Crystal record: Si5CGe4 (I-4m2)

The starting structure is that of SiGe (F-43m), with 1/5 of the Ge replaced by C in one ordered arrangement.

PBE: plane-wave DFT (Quantum ESPRESSO), gave the structure
PET-OMAD-S: machine-learned potential, relaxed for itself

Computing times, on virtual CPUs of a shared server
Method | k-points | One run
PBE (Quantum ESPRESSO) | 8×8×8 | 2.8 min on 8 CPUs
r2SCAN (VASP) | 8×8×8 | not given
PET-OMAD-S | n/a | under 1 s on 1 CPU
One run is the wall time to compute the 10-atom cell from scratch, at fixed geometry with those k-points, plus any analysis of its bands, orbitals and charges, which differs between methods.

The density of states is a broadened average over interpolated bands, and can be 20% or more from the value at the Fermi level itself. The formation energy's elemental references include diamond-cubic C.

Method | Formation energy (eV/atom) | Bulk modulus (GPa) | Density of states within 0.4 eV of E_F (states/eV per atom)
PBE | 0.220 | n/a | 0.10
PET-OMAD-S | 0.175 | 92 | n/a

At 0 K, PET-OMAD-S finds no imaginary vibration in a supercell of 40 atoms. In PBE it is unstable against its elements.

The crystal is tetragonal, I-4m2 (No. 119), with a = 3.775 Å, c = 26.903 Å. Its sites are C 2c (0, 1/2, 1/4); Si 4e (0, 0, 0.2141), 4e (0, 0, 0.3926), 2a (0, 0, 0); Ge 4f (1/2, 0, 0.1606), 4f (0, 1/2, 0.0537).